Relaxed structures: V8Mo4Cr

Films of V8Mo4Cr were cut with (001), (100) or (110) faces. Each has the bulk's composition, and bare surfaces. Indices refer to the conventional cell of the ordered crystal (C2/m). The in-plane lattice was held at the bulk's, and all atoms relaxed.

V8Mo4Cr (C2/m), relaxed in PBEsol:
{"group": "C2/m", "cell": {"a": 8.992, "b": 4.258, "c": 9.753, "beta": 110.3}, "sites": [["Cr", "2a", 0, 0, 0], ["Mo", "4i", 0.1152, 0.5, 0.1518], ["Mo", "4i", 0.1514, 0, 0.5377], ["V", "4i", 0.0404, 0.5, 0.3803], ["V", "4i", 0.0791, 0, 0.7759], ["V", "4i", 0.1937, 0.5, 0.9255], ["V", "4i", 0.2327, 0, 0.3068]]}

V8Mo4Cr (C2/m), relaxed in r2SCAN+rVV10:
{"group": "C2/m", "cell": {"a": 9.013, "b": 4.293, "c": 9.775, "beta": 110.06}, "sites": [["Cr", "2a", 0, 0, 0], ["Mo", "4i", 0.115, 0.5, 0.1517], ["Mo", "4i", 0.151, 0, 0.5376], ["V", "4i", 0.0411, 0.5, 0.38], ["V", "4i", 0.0793, 0, 0.7765], ["V", "4i", 0.1944, 0.5, 0.9259], ["V", "4i", 0.2332, 0, 0.3073]]}

The (001) surface of V8Mo4Cr (C2/m), 9.1 Å film, relaxed in r2SCAN:
13
Lattice="5.0038 -0.0248 0 -1.8321 3.8951 0 0 0 21.4476" pbc="T T F"
Mo 2.437 3.525 6.665
V 1.803 0.848 7.282
V 4.05 1.905 7.86
V 1.388 3.031 8.657
Mo 0.52 0.245 9.302
V 2.824 1.328 10.035
Cr 0.091 2.421 10.724
V 2.361 3.489 11.412
Mo 1.493 0.702 12.146
V 3.797 1.786 12.791
V 1.135 2.912 13.587
V 0.21 0.099 14.166
Mo 2.748 1.293 14.783

The (001) surface of V8Mo4Cr (C2/m), 9.1 Å film, relaxed in PBEsol:
13
Lattice="4.9747 -0.0132 0 -1.8126 3.8536 0 0 0 21.4476" pbc="T T F"
Mo 2.449 3.505 6.696
V 1.802 0.848 7.291
V 4.043 1.902 7.884
V 1.387 3.005 8.675
Mo 0.513 0.241 9.311
V 2.802 1.318 10.036
Cr 0.096 2.398 10.724
V 2.364 3.465 11.412
Mo 1.491 0.701 12.137
V 3.779 1.778 12.773
V 1.123 2.881 13.563
V 0.202 0.095 14.156
Mo 2.717 1.278 14.752

The (001) surface of V8Mo4Cr (C2/m), 9.1 Å film, relaxed in r2SCAN+rVV10:
13
Lattice="4.9921 -0.0241 0 -1.8273 3.8849 0 0 0 21.4476" pbc="T T F"
Mo 2.436 3.518 6.667
V 1.799 0.846 7.282
V 4.046 1.903 7.864
V 1.386 3.024 8.662
Mo 0.518 0.244 9.304
V 2.816 1.325 10.036
Cr 0.091 2.415 10.724
V 2.357 3.481 11.412
Mo 1.491 0.701 12.143
V 3.788 1.782 12.786
V 1.127 2.903 13.584
V 0.209 0.098 14.165
Mo 2.738 1.288 14.781

The (100) surface of V8Mo4Cr (C2/m), 8.5 Å film, relaxed in r2SCAN:
26
Lattice="9.7898 0 0 0 4.3044 0 0 0 21.1676" pbc="T T F"
V 3.999 2.152 6.775
V 0.234 0 7.113
Mo 6.372 2.152 7.236
Mo 2.742 0 7.576
V 8.917 2.152 7.911
V 5.162 0 8.132
Cr 1.638 2.152 8.471
V 7.76 0 8.695
V 4.073 2.152 9.128
Mo 0.452 0 9.452
Mo 6.574 2.152 9.718
V 2.949 0 10.093
V 9.058 2.152 10.415
V 5.472 0 10.752
V 1.791 2.152 11.075
Mo 7.955 0 11.45
Mo 4.288 2.152 11.715
V 0.666 0 12.04
V 6.77 2.152 12.473
Cr 3.101 0 12.697
V 9.368 2.152 13.035
V 5.613 0 13.256
Mo 1.997 2.152 13.591
Mo 8.158 0 13.932
V 4.506 2.152 14.055
V 0.74 0 14.392

The (100) surface of V8Mo4Cr (C2/m), 8.5 Å film, relaxed in PBEsol:
26
Lattice="9.7491 0 0 0 4.2586 0 0 0 21.1676" pbc="T T F"
V 3.956 2.129 6.786
V 0.226 0 7.121
Mo 6.326 2.129 7.257
Mo 2.725 0 7.589
V 8.873 2.129 7.914
V 5.143 0 8.151
Cr 1.622 2.129 8.479
V 7.728 0 8.707
V 4.056 2.129 9.145
Mo 0.448 0 9.464
Mo 6.547 2.129 9.732
V 2.932 0 10.099
V 9.023 2.129 10.414
V 5.447 0 10.753
V 1.788 2.129 11.069
Mo 7.922 0 11.436
Mo 4.273 2.129 11.704
V 0.664 0 12.022
V 6.741 2.129 12.46
Cr 3.099 0 12.688
V 9.327 2.129 13.017
V 5.596 0 13.254
Mo 1.995 2.129 13.578
Mo 8.143 0 13.911
V 4.494 2.129 14.047
V 0.764 0 14.382

The (100) surface of V8Mo4Cr (C2/m), 8.5 Å film, relaxed in r2SCAN+rVV10:
26
Lattice="9.7702 0 0 0 4.2932 0 0 0 21.1676" pbc="T T F"
V 3.989 2.147 6.776
V 0.233 0 7.111
Mo 6.362 2.147 7.238
Mo 2.735 0 7.578
V 8.898 2.147 7.913
V 5.153 0 8.137
Cr 1.633 2.147 8.475
V 7.744 0 8.698
V 4.064 2.147 9.131
Mo 0.451 0 9.456
Mo 6.562 2.147 9.721
V 2.942 0 10.094
V 9.041 2.147 10.417
V 5.46 0 10.751
V 1.788 2.147 11.073
Mo 7.938 0 11.446
Mo 4.28 2.147 11.712
V 0.666 0 12.036
V 6.757 2.147 12.469
Cr 3.097 0 12.693
V 9.348 2.147 13.03
V 5.602 0 13.255
Mo 1.995 2.147 13.589
Mo 8.138 0 13.929
V 4.498 2.147 14.057
V 0.742 0 14.392

The (110) surface of V8Mo4Cr (C2/m), 7.6 Å film, relaxed in r2SCAN:
26
Lattice="5.0038 -0.0171 0 -1.9472 9.3175 0 0 0 20.2798" pbc="T T F"
V 1.338 6.058 6.691
Mo 2.548 8.207 6.913
V 0.937 0.898 7.241
V 2.27 3.282 7.44
Mo 3.582 5.451 7.606
V -0.082 7.739 7.965
Cr 3.209 0.559 8.285
V -0.472 2.696 8.476
Mo 0.861 4.998 8.786
V 2.212 7.202 9.112
V 0.462 0.066 9.406
Mo 1.821 2.26 9.643
V 3.14 4.445 9.964
V -0.525 6.671 10.316
Mo 0.795 8.856 10.636
V 4.1 1.733 10.874
V 0.403 3.914 11.167
Mo 1.754 6.118 11.493
V 3.088 8.42 11.804
Cr 1.353 1.239 11.995
V 2.697 3.377 12.315
Mo -0.967 5.665 12.674
V 0.345 7.834 12.84
V 3.626 0.9 13.039
Mo 0.067 2.909 13.367
V 1.277 5.058 13.589

The (110) surface of V8Mo4Cr (C2/m), 7.6 Å film, relaxed in PBEsol:
26
Lattice="4.9747 -0.0049 0 -1.9135 9.261 0 0 0 20.2798" pbc="T T F"
V 1.345 6.042 6.718
Mo 2.55 8.176 6.94
V 0.915 0.921 7.269
V 2.267 3.268 7.461
Mo 3.571 5.441 7.623
V -0.071 7.7 7.979
Cr 3.188 0.569 8.303
V -0.471 2.689 8.498
Mo 0.867 4.975 8.801
V 2.213 7.166 9.127
V 0.461 0.068 9.418
Mo 1.813 2.252 9.654
V 3.132 4.425 9.971
V -0.505 6.635 10.309
Mo 0.814 8.808 10.626
V 4.08 1.731 10.862
V 0.414 3.894 11.153
Mo 1.759 6.085 11.479
V 3.097 8.371 11.782
Cr 1.352 1.231 11.977
V 2.698 3.36 12.301
Mo -0.944 5.619 12.657
V 0.36 7.792 12.819
V 3.626 0.878 13.011
Mo 0.077 2.884 13.34
V 1.282 5.018 13.561

The (110) surface of V8Mo4Cr (C2/m), 7.6 Å film, relaxed in r2SCAN+rVV10:
26
Lattice="4.9921 -0.0159 0 -1.9407 9.2975 0 0 0 20.2798" pbc="T T F"
V 1.334 6.047 6.695
Mo 2.545 8.194 6.914
V 0.937 0.902 7.238
V 2.266 3.273 7.439
Mo 3.577 5.442 7.609
V -0.079 7.724 7.969
Cr 3.203 0.56 8.288
V -0.469 2.692 8.476
Mo 0.861 4.988 8.79
V 2.209 7.187 9.116
V 0.461 0.066 9.407
Mo 1.817 2.255 9.645
V 3.135 4.435 9.964
V -0.523 6.659 10.316
Mo 0.795 8.838 10.634
V 4.091 1.73 10.872
V 0.403 3.906 11.163
Mo 1.751 6.105 11.489
V 3.08 8.402 11.804
Cr 1.349 1.235 11.992
V 2.69 3.369 12.311
Mo -0.965 5.651 12.671
V 0.346 7.82 12.841
V 3.615 0.894 13.042
Mo 0.066 2.899 13.365
V 1.277 5.046 13.585
